Crystal record: Zr6FeZn5 (Immm)

The starting structure is a calculated one from the Alexandria database (agm006135814).

How was it computed?
The geometry is from PBEsol (our DFT code, 420 eV cutoff) under symmetry constraints. Single-point runs followed with the hybrid HSE06 (our DFT code) and r2SCAN (GPAW). Values from the machine-learned potential SevenNet-l3i5 follow a separate relaxation.

Computing times, on virtual CPUs of a shared AMD EPYC server
Method | k-points | One run
PBEsol (our DFT code) | 7×7×7 | 2.2 min on 1 CPU
r2SCAN (GPAW) | 7×7×7 | not given
HSE06 (our DFT code) | 7×7×7 | 1.9 min on 16 CPUs
SevenNet-l3i5 | n/a | under 1 s on 1 CPU
PBEsol+DMFT (w2dynamics) | 8×8×8 | not given
One run is the wall time to compute the 12-atom cell from scratch, at fixed geometry with those k-points, plus any analysis of its bands, orbitals and charges, which differs between methods. DMFT's k-points and times are for primitive cells, which can have fewer atoms, and one run covers its bands and all the iterations of its loop.

HSE06 tends to make a metal's bands too wide and its moments too large, so a GGA is often nearer to measurement. The density of states is a broadened average over interpolated bands, and can be 20% or more from the value at the Fermi level itself. Bulk Zr6FeZn5 was computed with parallel spins. At its relaxed geometry under PBEsol, one antiparallel start ends within 15 meV per magnetic atom, so the true order is left open.

Where are the atoms?
The crystal is orthorhombic, Immm (No. 71), with a = 4.625 Å, b = 6.550 Å, c = 13.810 Å. Its sites are Fe 2b (1/2, 0, 0); Zn 2c (0, 0, 1/2), 4i (0, 0, 0.1747), 4j (0, 1/2, 0.1676); Zr 4g (0, 0.241, 0), 8l (0, 0.257, 0.3391).

What does the calculation predict?
Property | Method and value
Formation energy (eV/atom) | PBEsol gives −0.268, SevenNet-l3i5 gives −0.241
Spin moment per atom (μB) | PBEsol gives 0.01, HSE06 gives 0.02, r2SCAN gives 0.02
Volume per atom (Å³) | PBEsol gives 17.43, SevenNet-l3i5 gives 18.29
Bulk modulus (GPa) | PBEsol gives 122
Density of states within 0.4 eV of E_F (states/eV per atom) | PBEsol gives 0.62, HSE06 gives 0.50, r2SCAN gives 0.57
Shear modulus (GPa) | PBEsol gives 41
Debye temperature from elasticity (K) | PBEsol gives 303

It has no band gap in PBEsol. It has none in HSE06 either. Dynamical mean-field theory (PBEsol+DMFT in w2dynamics; U = 6.6 eV and J = 0.82 eV on Fe d) describes the paramagnet at 600 K. Such results depend on U and J. The paramagnet is a Fermi liquid. It has a mass enhancement of 1.2 and no large unscreened d moment.

What is known of its stability?
At 0 K, PBEsol finds no imaginary vibration at the zone centre, though SevenNet-l3i5 finds it unstable, with imaginary vibration at the zone centre (down to 47i cm⁻¹).